Computed properties of RuCoAl2 (Cmmm)

The starting structure is that of RuAl (Pm-3m), with 1/2 of the Ru replaced by Co in one ordered arrangement.

How was it computed?
PBEsol: plane-wave DFT (VASP), gave the structure
SevenNet-0: machine-learned potential, relaxed for itself
r2SCAN: meta-GGA DFT (VASP), at the PBEsol geometry

Computing times, on virtual CPUs of a shared server
Method | k-points | One run
PBEsol (VASP) | 7×7×13 | 2.7 min on 1 CPU
r2SCAN (VASP) | 7×7×13 | 8.6 min on 2 CPUs
SevenNet-0 | n/a | under 1 s on 1 CPU
One run is the wall time to compute the 8-atom cell from scratch, at fixed geometry with those k-points, plus any analysis of its bands, orbitals and charges, which differs between methods.

The density of states is a broadened average over interpolated bands, and can be 20% or more from the value at the Fermi level itself. The properties listed below are for a state with no moment on Co.

Where are the atoms?
The crystal is orthorhombic, Cmmm (No. 65), with a = 5.781 Å, b = 11.600 Å, c = 2.937 Å. Its sites are Al 4g (0.242, 0, 0), 4e (1/4, 1/4, 0); Co 4j (0, 0.1235, 1/2); Ru 4j (0, 0.3735, 1/2).

What does the calculation predict?
Method | Formation energy (eV/atom) | Volume per atom (Å³) | Bulk modulus (GPa) | Density of states at E_F (states/eV per atom)
PBEsol | −0.632 | 12.31 | n/a | 0.60
SevenNet-0 | −0.665 | 12.73 | 172 | n/a
r2SCAN | n/a | n/a | n/a | 0.48

It has no band gap in PBEsol, and the states at the Fermi level are mainly Co d and Ru d.

What is known of its stability?
At 0 K, SevenNet-0 finds no imaginary vibration in a supercell of 16 atoms.